Magnetic moments of Pb5ZrV4O15 (Pmm2)

The starting structure is that of Pb5HfTi4O15 (Pmm2), with Ti replaced by V, and Hf replaced by Zr.

VASP relaxed the atoms and the lattice in PBE+U, with PBE PAW potentials (O, V_pv, Zr_sv, Pb_d), a 520 eV cutoff, Gaussian smearing of 0.05 eV, U = 3.25 eV on V d and 6×1×5 k-points along the computed cell's own vectors. r2SCAN was run once at that geometry, with no U, from the same starting spins. The spins are collinear and spin–orbit coupling is left out, so no moment has an orbital part. An atom's moment is the part within a sphere round it, so the atoms' moments needn't add up to the cell's. In a test, such moments on V to Ni lay typically 0.2 to 0.4 μB from measured ordered moments. In a test, a search of spin orders like the one below ended with antiparallel spins for three in four known antiferromagnets, and with parallel ones for seven in eight ferromagnets.

Computing times, on virtual CPUs of a shared server
Method | k-points | Work | Runs | Total CPU time
PBE+U (VASP) | 6×1×5 | 1 cell of 25 atoms, relaxed | 6 | 3.7 h
r2SCAN (VASP) | 6×1×5 | 1 cell of 25 atoms, fixed geometry | 1 | 80 min
A total includes any relaxation, mostly from another method's geometry, and further runs for band edges, spin states, other properties or references, whose cells and meshes can differ.

The PBE+U formation energy is against the pure elements, each relaxed by the same method but with no U on V. It includes the fitted corrections of Wang et al. (2021) that the Materials Project uses: −0.687 eV for each O and −1.700 eV for each V. In a test on known compounds, such values lay typically 0.05 eV per atom from measured enthalpies, and over 0.18 in one case of ten. It doesn't show whether the crystal is stable against other compounds.

The crystal is orthorhombic (Pmm2). Its 25-atom cell in JSON:
{"lattice_angstrom": [[3.895, 0.0, 0.0], [0.0, 19.2873, 0.0], [0.0, 0.0, 4.8978]], "species": ["O", "O", "O", "O", "O", "O", "O", "O", "O", "O", "O", "O", "O", "O", "O", "V", "V", "V", "V", "Zr", "Pb", "Pb", "Pb", "Pb", "Pb"], "fractional": [[0.5, 0.0, 0.1084], [0.5, 0.2027, 0.1597], [0.5, 0.4013, 0.1615], [0.5, 0.5987, 0.1615], [0.5, 0.7973, 0.1597], [0.0, 0.0, 0.6355], [0.0, 0.2033, 0.6267], [0.0, 0.4012, 0.6263], [0.0, 0.5988, 0.6263], [0.0, 0.7967, 0.6267], [0.5, 0.8941, 0.6244], [0.5, 0.1059, 0.6244], [0.5, 0.3026, 0.6331], [0.5, 0.5, 0.6335], [0.5, 0.6974, 0.6331], [0.5, 0.2039, 0.5054], [0.5, 0.4013, 0.5061], [0.5, 0.5987, 0.5061], [0.5, 0.7961, 0.5054], [0.5, 0.0, 0.5005], [0.0, 0.8967, 0.9379], [0.0, 0.1033, 0.9379], [0.0, 0.3023, 0.9297], [0.0, 0.5, 0.9307], [0.0, 0.6977, 0.9297]]}

Spin moments in μB, in the same order of atoms:
PBE+U: 0.00 −0.08 0.08 −0.08 0.08 0.00 −0.01 0.01 −0.01 0.01 0.01 −0.01 0.00 0.00 0.00 1.03 −1.04 1.04 −1.03 0.00 −0.01 0.01 0.00 0.00 0.00
r2SCAN: 0.00 0.10 −0.10 0.10 −0.10 0.00 0.00 0.00 0.00 0.00 0.00 0.00 0.00 0.00 0.00 −1.01 1.00 −1.00 1.01 0.00 0.01 −0.01 0.00 0.00 0.00

Property | Method and value
Net spin moment of the 25-atom cell | PBE+U gives 0.00 μB, r2SCAN gives 0.01 μB
Formation energy | PBE+U gives −2.269 eV/atom
Volume | PBE+U gives 14.72 Å³ per atom

In PBE+U the state given has antiparallel spins that cancel, and a gap at the computed k-points. Its spins started with sizes of 3 μB on V. The crystal was first relaxed from a start with parallel spins, and two other patterns of signs were then tried at that geometry. The lower lay 5 meV per atom of V below the first state, so it was relaxed in its turn and is the one given. The first had parallel spins, with a net moment of 4.00 μB for this cell. So small a difference leaves the true order open. The relaxation kept the symmetry of the atoms and their starting spins. Any distortions of under 0.02 Å were then averaged out.